Relaxed structures: CsKIn2I4

One point defect at a time was put into CsKIn2I4: In vacancy (site 1 of 2); In vacancy (site 2 of 2); K-on-In antisite (site 2 of 2). The perfect cell has 32 atoms. Its lattice was held, and the atoms relaxed.

CsKIn2I4 (P2/m), relaxed in r2SCAN (our DFT code):
{"group": "P2/m", "cell": {"a": 8.859, "b": 5.108, "c": 8.899, "beta": 109.35}, "sites": [["Cs", "1a", 0, 0, 0], ["I", "2m", 0.2609, 0, 0.7426], ["I", "2n", 0.2699, 0.5, 0.2681], ["In", "1e", 0.5, 0.5, 0], ["In", "1g", 0.5, 0, 0.5], ["K", "1f", 0, 0.5, 0.5]]}

CsKIn2I4 (P2/m), relaxed in r2SCAN+rVV10 (our DFT code):
{"group": "P2/m", "cell": {"a": 8.745, "b": 5.034, "c": 8.789, "beta": 109.27}, "sites": [["Cs", "1a", 0, 0, 0], ["I", "2m", 0.2605, 0, 0.7421], ["I", "2n", 0.2697, 0.5, 0.2685], ["In", "1e", 0.5, 0.5, 0], ["In", "1g", 0.5, 0, 0.5], ["K", "1f", 0, 0.5, 0.5]]}

CsKIn2I4 (P2/m), relaxed in LDA (CP2K):
{"group": "P2/m", "cell": {"a": 8.553, "b": 4.925, "c": 8.557, "beta": 109.35}, "sites": [["Cs", "1a", 0, 0, 0], ["I", "2m", 0.2573, 0, 0.7376], ["I", "2n", 0.269, 0.5, 0.2714], ["In", "1f", 0, 0.5, 0.5], ["In", "1g", 0.5, 0, 0.5], ["K", "1e", 0.5, 0.5, 0]]}

A neutral In vacancy (site 1 of 2) in CsKIn2I4 (P2/m), 32-atom cell, spin-polarized, relaxed in r2SCAN (our DFT code):
{"group": "C2/m", "cell": {"a": 17.718, "b": 20.433, "c": 10.268, "beta": 125.14}, "sites": [["Cs", "8j", 0.2383, 0.1209, 0.9951], ["I", "4i", 0.2402, 0.5, 0.6982], ["I", "4i", 0.2496, 0, 0.7202], ["I", "8j", 0.0033, 0.376, 0.2476], ["I", "8j", 0.0227, 0.1323, 0.2853], ["I", "8j", 0.248, 0.2511, 0.2664], ["In", "2b", 0, 0.5, 0], ["In", "4g", 0, 0.2509, 0], ["In", "8j", 0.2479, 0.1261, 0.4973], ["K", "2c", 0, 0, 0.5], ["K", "2d", 0, 0.5, 0.5], ["K", "4h", 0, 0.2558, 0.5]]}

A neutral In vacancy (site 1 of 2) in CsKIn2I4 (P2/m), 32-atom cell, spin-polarized, relaxed in PBEsol (our DFT code):
{"group": "C2/m", "cell": {"a": 17.398, "b": 20.016, "c": 10.073, "beta": 125.29}, "sites": [["Cs", "8j", 0.2402, 0.379, 0.9847], ["I", "4i", 0.2407, 0, 0.282], ["I", "4i", 0.2482, 0, 0.7174], ["I", "8j", 0.006, 0.124, 0.2647], ["I", "8j", 0.0215, 0.367, 0.2616], ["I", "8j", 0.2464, 0.2493, 0.7267], ["In", "2c", 0, 0, 0.5], ["In", "4h", 0, 0.2518, 0.5], ["In", "8j", 0.2495, 0.1266, 0.4988], ["K", "2a", 0, 0, 0], ["K", "2b", 0, 0.5, 0], ["K", "4g", 0, 0.2442, 0]]}

A neutral In vacancy (site 1 of 2) in CsKIn2I4 (P2/m), 32-atom cell, spin-polarized, relaxed in r2SCAN+rVV10 (our DFT code):
{"group": "C2/m", "cell": {"a": 17.49, "b": 20.134, "c": 10.149, "beta": 125.16}, "sites": [["Cs", "8j", 0.2382, 0.1199, 0.9949], ["I", "4i", 0.2418, 0.5, 0.6993], ["I", "4i", 0.2494, 0.5, 0.2805], ["I", "8j", 0.0031, 0.3758, 0.2484], ["I", "8j", 0.0228, 0.1307, 0.2826], ["I", "8j", 0.2488, 0.2515, 0.2651], ["In", "2b", 0, 0.5, 0], ["In", "4g", 0, 0.249, 0], ["In", "8j", 0.2494, 0.3731, 0.5005], ["K", "2c", 0, 0, 0.5], ["K", "2d", 0, 0.5, 0.5], ["K", "4h", 0, 0.2546, 0.5]]}

A neutral In vacancy (site 1 of 2) in CsKIn2I4 (P2/m), 32-atom cell, spin-polarized, relaxed in LDA (CP2K) (doubtful):
{"group": "C2/m", "cell": {"a": 17.106, "b": 19.7, "c": 9.893, "beta": 125.3}, "sites": [["Cs", "8j", 0.2401, 0.3787, 0.9849], ["I", "4i", 0.2399, 0, 0.2789], ["I", "4i", 0.2488, 0, 0.7191], ["I", "8j", 0.0057, 0.1242, 0.2621], ["I", "8j", 0.0215, 0.3676, 0.2604], ["I", "8j", 0.2478, 0.2492, 0.7279], ["In", "2c", 0, 0, 0.5], ["In", "4h", 0, 0.2527, 0.5], ["In", "8j", 0.2481, 0.1264, 0.497], ["K", "2a", 0, 0, 0], ["K", "2b", 0, 0.5, 0], ["K", "4g", 0, 0.2448, 0]]}

A neutral In vacancy (site 2 of 2) in CsKIn2I4 (P2/m), 32-atom cell, spin-polarized, relaxed in r2SCAN (our DFT code):
{"group": "C2/m", "cell": {"a": 17.718, "b": 20.433, "c": 10.268, "beta": 125.14}, "sites": [["Cs", "2a", 0, 0, 0], ["Cs", "2b", 0, 0.5, 0], ["Cs", "4g", 0, 0.2518, 0], ["I", "4i", 0.2397, 0, 0.7455], ["I", "4i", 0.2427, 0.5, 0.7461], ["I", "8j", 0.0056, 0.1309, 0.7285], ["I", "8j", 0.0066, 0.371, 0.2845], ["I", "8j", 0.232, 0.247, 0.7278], ["In", "2d", 0, 0.5, 0.5], ["In", "4h", 0, 0.2479, 0.5], ["In", "8j", 0.2393, 0.1212, 0.9727], ["K", "8j", 0.2453, 0.1232, 0.4939]]}

A neutral In vacancy (site 2 of 2) in CsKIn2I4 (P2/m), 32-atom cell, spin-polarized, relaxed in PBEsol (our DFT code):
{"group": "C2/m", "cell": {"a": 17.398, "b": 20.016, "c": 10.073, "beta": 125.29}, "sites": [["Cs", "2a", 0, 0, 0], ["Cs", "2b", 0, 0.5, 0], ["Cs", "4g", 0, 0.2516, 0], ["I", "4i", 0.2411, 0, 0.7307], ["I", "4i", 0.2413, 0.5, 0.7354], ["I", "8j", 0.0026, 0.3713, 0.7234], ["I", "8j", 0.0067, 0.1305, 0.2831], ["I", "8j", 0.2326, 0.2494, 0.732], ["In", "2d", 0, 0.5, 0.5], ["In", "4h", 0, 0.2464, 0.5], ["In", "8j", 0.2451, 0.1222, 0.5038], ["K", "8j", 0.2454, 0.1232, 0.9928]]}

A neutral In vacancy (site 2 of 2) in CsKIn2I4 (P2/m), 32-atom cell, spin-polarized, relaxed in r2SCAN+rVV10 (our DFT code):
{"group": "C2/m", "cell": {"a": 17.49, "b": 20.134, "c": 10.149, "beta": 125.16}, "sites": [["Cs", "2a", 0, 0, 0], ["Cs", "2b", 0, 0.5, 0], ["Cs", "4g", 0, 0.249, 0], ["I", "4i", 0.2382, 0, 0.7445], ["I", "4i", 0.2418, 0.5, 0.7453], ["I", "8j", 0.005, 0.1281, 0.725], ["I", "8j", 0.005, 0.3706, 0.2816], ["I", "8j", 0.2329, 0.2489, 0.7291], ["In", "2d", 0, 0.5, 0.5], ["In", "4h", 0, 0.2463, 0.5], ["In", "8j", 0.2432, 0.1218, 0.9805], ["K", "8j", 0.2454, 0.123, 0.4965]]}

A neutral In vacancy (site 2 of 2) in CsKIn2I4 (P2/m), 32-atom cell, spin-polarized, relaxed in LDA (CP2K):
{"group": "C2/m", "cell": {"a": 17.106, "b": 19.7, "c": 9.893, "beta": 125.3}, "sites": [["Cs", "2a", 0, 0, 0], ["Cs", "2b", 0, 0.5, 0], ["Cs", "4g", 0, 0.2493, 0], ["I", "4i", 0.2384, 0, 0.7308], ["I", "4i", 0.2404, 0.5, 0.7363], ["I", "8j", 0.0031, 0.3714, 0.725], ["I", "8j", 0.0049, 0.1274, 0.2839], ["I", "8j", 0.2336, 0.2499, 0.7352], ["In", "2d", 0, 0.5, 0.5], ["In", "4h", 0, 0.2458, 0.5], ["In", "8j", 0.2454, 0.1223, 0.5041], ["K", "8j", 0.246, 0.1231, 0.9933]]}

A neutral K-on-In antisite (site 2 of 2) in CsKIn2I4 (P2/m), 32-atom cell, relaxed in r2SCAN (our DFT code):
{"group": "C2/m", "cell": {"a": 17.718, "b": 20.433, "c": 10.268, "beta": 125.14}, "sites": [["Cs", "2a", 0, 0, 0], ["Cs", "2b", 0, 0.5, 0], ["Cs", "4g", 0, 0.2499, 0], ["I", "4i", 0.2409, 0.5, 0.7423], ["I", "4i", 0.2411, 0, 0.7438], ["I", "8j", 0.0008, 0.375, 0.7319], ["I", "8j", 0.0012, 0.1252, 0.7323], ["I", "8j", 0.2408, 0.2498, 0.7424], ["In", "2d", 0, 0.5, 0.5], ["In", "4h", 0, 0.25, 0.5], ["In", "8j", 0.2497, 0.3749, 0.9995], ["K", "2c", 0, 0, 0.5], ["K", "8j", 0.2497, 0.3749, 0.4999]]}

A neutral K-on-In antisite (site 2 of 2) in CsKIn2I4 (P2/m), 32-atom cell, relaxed in PBEsol (our DFT code):
{"group": "C2/m", "cell": {"a": 17.398, "b": 20.016, "c": 10.073, "beta": 125.29}, "sites": [["Cs", "2a", 0, 0, 0], ["Cs", "2b", 0, 0.5, 0], ["Cs", "4g", 0, 0.2508, 0], ["I", "4i", 0.2405, 0.5, 0.7362], ["I", "4i", 0.2416, 0, 0.7359], ["I", "8j", 0.0024, 0.3752, 0.2727], ["I", "8j", 0.0031, 0.1261, 0.2717], ["I", "8j", 0.2403, 0.2497, 0.7357], ["In", "2d", 0, 0.5, 0.5], ["In", "4h", 0, 0.2502, 0.5], ["In", "8j", 0.2497, 0.3748, 0.5002], ["K", "2c", 0, 0, 0.5], ["K", "8j", 0.2497, 0.3748, 0.9993]]}

A neutral K-on-In antisite (site 2 of 2) in CsKIn2I4 (P2/m), 32-atom cell, relaxed in r2SCAN+rVV10 (our DFT code):
{"group": "C2/m", "cell": {"a": 17.49, "b": 20.134, "c": 10.149, "beta": 125.16}, "sites": [["Cs", "2a", 0, 0, 0], ["Cs", "2b", 0, 0.5, 0], ["Cs", "4g", 0, 0.2497, 0], ["I", "4i", 0.2408, 0.5, 0.7418], ["I", "4i", 0.2408, 0, 0.7432], ["I", "8j", 0.0004, 0.375, 0.7315], ["I", "8j", 0.001, 0.1251, 0.7316], ["I", "8j", 0.2408, 0.2498, 0.7418], ["In", "2d", 0, 0.5, 0.5], ["In", "4h", 0, 0.2501, 0.5], ["In", "8j", 0.2496, 0.3748, 0.9994], ["K", "2c", 0, 0, 0.5], ["K", "8j", 0.2498, 0.3749, 0.4999]]}

A neutral K-on-In antisite (site 2 of 2) in CsKIn2I4 (P2/m), 32-atom cell, relaxed in LDA (CP2K):
{"group": "C2/m", "cell": {"a": 17.106, "b": 19.7, "c": 9.893, "beta": 125.3}, "sites": [["Cs", "2a", 0, 0, 0], ["Cs", "2b", 0, 0.5, 0], ["Cs", "4g", 0, 0.25, 0], ["I", "4i", 0.2402, 0.5, 0.738], ["I", "4i", 0.2404, 0, 0.7366], ["I", "8j", 0.0009, 0.3751, 0.2711], ["I", "8j", 0.0019, 0.1253, 0.2722], ["I", "8j", 0.2401, 0.2498, 0.7379], ["In", "2d", 0, 0.5, 0.5], ["In", "4h", 0, 0.2501, 0.5], ["In", "8j", 0.2497, 0.3749, 0.4999], ["K", "2c", 0, 0, 0.5], ["K", "8j", 0.2499, 0.3749, 0.9997]]}
